Relaxed structures: Ga3Al2P4Sb

In Ga3Al2P4Sb, one Al atom in 6 (next to 4 P) was replaced by Mg or Sn. All runs used one cell of 30 atoms, in which the atoms and the lattice relaxed.

Ga3Al2P4Sb (Cm), relaxed in r2SCAN+SOC:
{"group": "Cm", "cell": {"a": 13.117, "b": 3.957, "c": 9.689, "beta": 119.52}, "sites": [["Al", "2a", 0.3028, 0.5, 0.2039], ["Al", "2a", 0.3821, 0, 0.5962], ["Ga", "2a", 0.0035, 0, 0.9968], ["Ga", "2a", 0.0956, 0.5, 0.3774], ["Ga", "2a", 0.2157, 0, 0.8262], ["P", "2a", 0.2052, 0, 0.0627], ["P", "2a", 0.295, 0.5, 0.4451], ["P", "2a", 0.4048, 0, 0.8551], ["P", "2a", 0.4965, 0.5, 0.2372], ["Sb", "2a", 0.0987, 0.5, 0.6495]]}

Mg substituting for Al (next to 4 P) in Ga3Al2P4Sb (Cm), 1 in 6, relaxed in r2SCAN:
30
Lattice="-6.6246 -5.8645 -0.012 -6.6246 5.8645 -0.012 4.8024 0 -8.5196" pbc="T T T"
P -6.075 -0.082 -8.06
P 0.549 -1.873 -8.048
P 0.617 1.955 -8.011
Al -5.405 -1.953 -6.807
Al 1.22 -0.001 -6.795
Mg -5.395 1.955 -6.77
P -3.008 -1.953 -6.51
P 3.617 -0.002 -6.498
P -2.896 1.955 -6.526
Ga -2.377 -3.91 -5.296
Ga -2.304 0.012 -5.347
Ga -2.304 3.897 -5.347
P -6.648 -1.938 -4.741
P -0.023 -0.017 -4.729
P -6.756 1.955 -4.663
Al -6.279 -3.91 -3.452
Al -6.282 0.021 -3.427
Al -6.282 3.889 -3.427
Sb -3.643 0.029 -3.065
Sb -3.643 3.881 -3.065
Sb -3.686 -3.91 -3.014
Ga -9.566 -0.024 -1.455
Ga -2.941 -1.931 -1.443
Ga -2.885 1.955 -1.437
P -7.18 -3.91 -1.246
P -7.223 0.002 -1.245
P -7.223 3.907 -1.245
Ga -6.565 -1.932 -0.028
Ga -13.19 -0.023 -0.04
Ga -6.529 1.955 -0.028

Mg substituting for Al (next to 4 P) in Ga3Al2P4Sb (Cm), 1 in 6, relaxed in PBEsol:
30
Lattice="-6.6074 -5.8464 -0.0123 -6.6074 5.8464 -0.0123 4.7896 0 -8.5005" pbc="T T T"
P 0.545 -1.872 -8.028
P -6.063 -0.077 -8.04
P 0.612 1.949 -7.993
Al -5.388 -1.947 -6.792
Al 1.22 -0.002 -6.779
Mg -5.375 1.949 -6.749
P -2.998 -1.947 -6.498
P 3.609 -0.002 -6.485
P -2.885 1.949 -6.514
Ga -2.376 -3.898 -5.286
Ga -2.294 0.011 -5.339
Ga -2.294 3.887 -5.339
P -6.628 -1.929 -4.731
P -0.021 -0.019 -4.719
P -6.742 1.949 -4.654
Al -6.27 -3.898 -3.444
Al -6.268 0.021 -3.414
Al -6.268 3.876 -3.414
Sb -3.632 0.031 -3.063
Sb -3.632 3.867 -3.063
Sb -3.679 -3.898 -3.009
Ga -9.545 -0.026 -1.455
Ga -2.937 -1.923 -1.442
Ga -2.877 1.949 -1.432
P -7.16 -3.898 -1.239
P -7.207 0.003 -1.237
P -7.207 3.895 -1.237
Ga -6.548 -1.926 -0.029
Ga -13.156 -0.023 -0.041
Ga -6.509 1.949 -0.033

Mg substituting for Al (next to 4 P) in Ga3Al2P4Sb (Cm), 1 in 6, relaxed in r2SCAN+SOC:
30
Lattice="-6.6227 -5.8654 -0.0125 -6.6227 5.8654 -0.0125 4.8005 0 -8.5188" pbc="T T T"
P -6.074 -0.082 -8.06
P 0.549 -1.873 -8.047
P 0.617 1.955 -8.011
Al -5.404 -1.954 -6.807
Al 1.219 -0.001 -6.795
Mg -5.395 1.955 -6.77
P -3.007 -1.953 -6.51
P 3.615 -0.002 -6.497
P -2.896 1.955 -6.525
Ga -2.376 -3.91 -5.297
Ga -2.305 0.012 -5.347
Ga -2.305 3.898 -5.347
P -6.647 -1.938 -4.741
P -0.024 -0.017 -4.729
P -6.754 1.955 -4.661
Al -6.277 -3.91 -3.453
Al -6.28 0.02 -3.428
Al -6.28 3.89 -3.428
Sb -3.642 0.027 -3.064
Sb -3.642 3.883 -3.064
Sb -3.684 -3.91 -3.015
Ga -9.563 -0.023 -1.456
Ga -2.94 -1.932 -1.443
Ga -2.885 1.955 -1.438
P -7.178 -3.91 -1.246
P -7.22 0.002 -1.245
P -7.22 3.908 -1.245
Ga -6.563 -1.932 -0.029
Ga -13.186 -0.023 -0.041
Ga -6.527 1.955 -0.029

Sn substituting for Al (next to 4 P) in Ga3Al2P4Sb (Cm), 1 in 6, relaxed in r2SCAN:
30
Lattice="-6.6007 -5.9893 0.0143 -6.6007 5.9893 0.0143 4.8189 0 -8.4574" pbc="T T T"
P 0.59 -1.852 -7.997
P -6.011 -0.144 -7.983
P 0.643 1.996 -7.932
Al -5.362 -2.036 -6.702
Al 1.238 0.039 -6.716
Sn -5.369 1.996 -6.713
P -2.974 -1.999 -6.429
P 3.626 0.003 -6.444
P -2.808 1.996 -6.425
Ga -2.393 -3.993 -5.242
Ga -2.308 -0.025 -5.247
Ga -2.308 4.018 -5.247
P -6.615 -1.992 -4.662
P -0.014 -0.004 -4.676
P -6.735 1.996 -4.529
Al -6.229 -3.993 -3.395
Al -6.203 -0.024 -3.366
Al -6.203 4.017 -3.366
Sb -3.603 0.023 -2.97
Sb -3.603 3.97 -2.97
Sb -3.642 -3.993 -2.938
Ga -2.913 -1.981 -1.506
Ga -9.514 -0.016 -1.492
Ga -2.893 1.996 -1.46
P -7.15 -3.993 -1.202
P -7.172 -0.001 -1.202
P -7.172 3.994 -1.202
Ga -6.5 1.996 -0.054
Ga -6.577 -1.988 -0.018
Ga -6.577 5.981 -0.018

Sn substituting for Al (next to 4 P) in Ga3Al2P4Sb (Cm), 1 in 6, relaxed in PBEsol:
30
Lattice="-6.5799 -5.9733 0.0166 -6.5799 5.9733 0.0166 4.8067 0 -8.4341" pbc="T T T"
P 0.592 -1.859 -7.97
P -5.987 -0.132 -7.953
P 0.638 1.991 -7.907
Al -5.34 -2.029 -6.676
Al 1.24 0.038 -6.693
Sn -5.343 1.991 -6.68
P -2.959 -1.994 -6.415
P 3.621 0.003 -6.431
P -2.795 1.991 -6.406
Ga -2.388 -3.982 -5.235
Ga -2.303 -0.028 -5.234
Ga -2.303 4.01 -5.234
P -0.016 -0.003 -4.664
P -6.596 -1.988 -4.648
P -6.715 1.991 -4.516
Al -6.216 -3.982 -3.386
Al -6.187 -0.027 -3.353
Al -6.187 4.009 -3.353
Sb -3.59 0.024 -2.96
Sb -3.59 3.959 -2.96
Sb -3.629 -3.982 -2.933
Ga -2.901 -1.978 -1.497
Ga -9.481 -0.013 -1.48
Ga -2.883 1.991 -1.448
P -7.126 -3.982 -1.194
P -7.147 -0.002 -1.191
P -7.147 3.984 -1.191
Ga -6.481 1.991 -0.057
Ga -6.552 -1.986 -0.019
Ga -13.132 -0.005 -0.002

Sn substituting for Al (next to 4 P) in Ga3Al2P4Sb (Cm), 1 in 6, relaxed in r2SCAN+SOC:
30
Lattice="-6.5998 -5.9893 0.0147 -6.5998 5.9893 0.0147 4.8187 0 -8.4572" pbc="T T T"
P 0.59 -1.85 -7.998
P -6.01 -0.146 -7.983
P 0.643 1.996 -7.933
Al -5.361 -2.036 -6.702
Al 1.239 0.04 -6.716
Sn -5.369 1.996 -6.714
P -2.973 -2 -6.429
P 3.627 0.003 -6.443
P -2.806 1.996 -6.424
Ga -2.393 -3.993 -5.241
Ga -2.307 -0.024 -5.246
Ga -2.307 4.017 -5.246
P -6.613 -1.992 -4.661
P -0.013 -0.004 -4.676
P -6.734 1.996 -4.527
Al -6.228 -3.993 -3.394
Al -6.202 -0.024 -3.365
Al -6.202 4.017 -3.365
Sb -3.602 0.023 -2.971
Sb -3.602 3.97 -2.971
Sb -3.641 -3.993 -2.937
Ga -2.913 -1.98 -1.505
Ga -9.513 -0.016 -1.491
Ga -2.892 1.996 -1.461
P -7.148 -3.993 -1.201
P -7.172 -0.001 -1.201
P -7.172 3.994 -1.201
Ga -6.499 1.996 -0.053
Ga -6.576 -1.987 -0.018
Ga -6.576 5.98 -0.018
